Computed properties of ZrPd3 (I4/mmm)

ZrPd3 was modelled from TaPd3 (I4/mmm) by replacing Ta by Zr.

We optimised the atoms and lattice with plane-wave r2SCAN, keeping the symmetry. For comparison we relaxed it with the hybrid HSE06.

Computing times, on virtual CPUs of a shared AMD EPYC server
Method | k-points | One run
r2SCAN | 14×14×14 | 57 s on 1 CPU
r2SCAN+SOC | 14×14×14 | 71 s on 2 CPUs
HSE06 | 11×11×11 | 49 s on 8 CPUs
One run is the wall time to compute the 4-atom cell from scratch, at fixed geometry with those k-points, plus any analysis of its bands, orbitals and charges, which differs between methods.

The plasma energy is the unscreened one, from the bands' slopes on the Fermi surface, which was sampled on a fine grid of its own, and not on the k-mesh. It is not the plasmon's energy, which is shifted by transitions between bands. Among metals that have been measured, Drude fits to optical data mostly come within 10% of such values for simple and noble metals. They are up to about 40% lower for transition metals and their compounds, and lower still for strongly correlated ones. The mean over directions is a root mean square. The resistivity is only the part that phonons cause in a perfect, ordered crystal, by the Boltzmann equation with harmonic phonons and no thermal expansion. In tests, half of 74 compounds measured 1.1 to 2 times r2SCAN's value, or 1.2 to 2.1 times PBEsol's, in part from their defects. A quarter measured more, carbides often several times as much, and a few about a third less than was computed. The mean over directions is the inverse of the mean conductivity, and is near a polycrystal's value. HSE06 tends to make a metal's bands too wide and its moments too large, so a GGA is often nearer to measurement.

Method | Formation energy (eV/atom) | Volume per atom (Å³) | Resistivity from phonons at 300 K (mean over directions), in μΩ cm | Drude plasma energy (mean over directions), in eV
r2SCAN | −0.801 | 16.11 | 9.65 | 4.44
HSE06 | −0.952 | 16.04 | n/a | n/a

It has no band gap in r2SCAN, and the states at the Fermi level are mainly Zr d and Pd d. It has none in HSE06 either.

A sample of this composition has been made, with a cell that fits P63/mmc (quoted by Surucu et al., 2015).

At 0 K, r2SCAN finds no imaginary vibration in a supercell of 500 atoms.

The crystal is tetragonal (I4/mmm). Its primitive cell in extended XYZ format, in Å:
4
Lattice="-1.9981 1.9981 4.036 1.9981 -1.9981 4.036 1.9981 1.9981 -4.036" pbc="T T T"
Pd 0 0 4.036
Pd 0 1.998 2.018
Pd 1.998 0 2.018
Zr 0 0 0